Mg2Sc3Ag (P4/mmm)

The starting structure is a calculated one from the Alexandria database (agm003437487).

r2SCAN: meta-GGA DFT (our DFT code), gave the structure
PBEsol: plane-wave DFT (our DFT code), relaxed for itself
MACE-MPA-0: machine-learned potential, relaxed for itself
HSE06: hybrid DFT (our DFT code), relaxed for itself

Computing times, on virtual CPUs of a shared AMD EPYC server
Method | k-points | One run
r2SCAN (our DFT code) | 12×12×4 | 40 s on 1 CPU
r2SCAN (VASP) | 12×12×4 | not given
PBEsol (our DFT code) | 12×12×4 | 28 s on 1 CPU
r2SCAN+rVV10 (our DFT code) | 12×12×4 | 32 s on 1 CPU
HSE06 (our DFT code) | 11×11×4 | 41 s on 8 CPUs
HSE12s (our DFT code) | 11×11×4 | 42 s on 8 CPUs
MACE-MPA-0 | n/a | under 1 s on 1 CPU
One run is the wall time to compute the 6-atom cell from scratch, at fixed geometry with those k-points, plus any analysis of its bands, orbitals and charges, which differs between methods.

HSE06 tends to make a metal's bands too wide and its moments too large, so a GGA is often nearer to measurement. The density of states is a broadened average over interpolated bands, and can be 20% or more from the value at the Fermi level itself. The k-mesh alone can make changes of about 3% in the density of states, so its trend here is hardly resolved.

The crystal is tetragonal, P4/mmm (No. 123), with a = 3.524 Å, c = 10.656 Å. Its sites are Mg 2h (1/2, 1/2, 0.1707); Sc 1a (0, 0, 0), 2g (0, 0, 0.3474); Ag 1d (1/2, 1/2, 1/2).

Property | Method and value
Formation energy (eV/atom) | r2SCAN gives −0.128, PBEsol gives −0.118, MACE-MPA-0 gives −0.113, HSE06 gives −0.130
Bulk modulus (GPa) | PBEsol gives 60, MACE-MPA-0 gives 55, HSE06 gives 60
Density of states within 0.4 eV of E_F (states/eV per atom) | r2SCAN gives 0.93, PBEsol gives 1.08, HSE06 gives 0.67
Shear modulus (GPa) | PBEsol gives 29, MACE-MPA-0 gives 30

At 0 K, PBEsol finds no imaginary vibration at the zone centre.